Relaxed structures: ScTaInC

Biaxial strain was applied to ScTaInC in the (0001) plane. Positive strain is tensile. The atoms and the rest of the lattice relaxed, so that the only stress is the imposed one.

ScTaInC (P63mc), -1.6% biaxial strain in the (0001) plane, relaxed in PBEsol (GPAW):
{"group": "P6_3mc", "cell": {"a": 3.155, "c": 14.727}, "sites": [["C", "2a", 0, 0, 0.0045], ["In", "2b", "1/3", "2/3", 0.7465], ["Sc", "2b", "1/3", "2/3", 0.4171], ["Ta", "2b", "1/3", "2/3", 0.0819]]}

ScTaInC (P63mc), -0.8% biaxial strain in the (0001) plane, relaxed in PBEsol (GPAW):
{"group": "P6_3mc", "cell": {"a": 3.181, "c": 14.667}, "sites": [["C", "2a", 0, 0, 0.0047], ["In", "2b", "1/3", "2/3", 0.7464], ["Sc", "2b", "1/3", "2/3", 0.4172], ["Ta", "2b", "1/3", "2/3", 0.0817]]}

ScTaInC (P63mc), +0.8% biaxial strain in the (0001) plane, relaxed in PBEsol (GPAW):
{"group": "P6_3mc", "cell": {"a": 3.232, "c": 14.551}, "sites": [["C", "2a", 0, 0, 0.0052], ["In", "2b", "1/3", "2/3", 0.7462], ["Sc", "2b", "1/3", "2/3", 0.4173], ["Ta", "2b", "1/3", "2/3", 0.0813]]}

ScTaInC (P63mc), +1.6% biaxial strain in the (0001) plane, relaxed in PBEsol (GPAW):
{"group": "P6_3mc", "cell": {"a": 3.258, "c": 14.494}, "sites": [["C", "2a", 0, 0, 0.0054], ["In", "2b", "1/3", "2/3", 0.7461], ["Sc", "2b", "1/3", "2/3", 0.4174], ["Ta", "2b", "1/3", "2/3", 0.0811]]}

ScTaInC (P63mc), +1.6% biaxial strain in the (0001) plane, other dimensions held, relaxed in PBEsol (GPAW):
{"group": "P6_3mc", "cell": {"a": 3.258, "c": 14.608}, "sites": [["C", "2a", 0, 0, 0.0055], ["In", "2b", "1/3", "2/3", 0.7458], ["Sc", "2b", "1/3", "2/3", 0.4179], ["Ta", "2b", "1/3", "2/3", 0.0808]]}
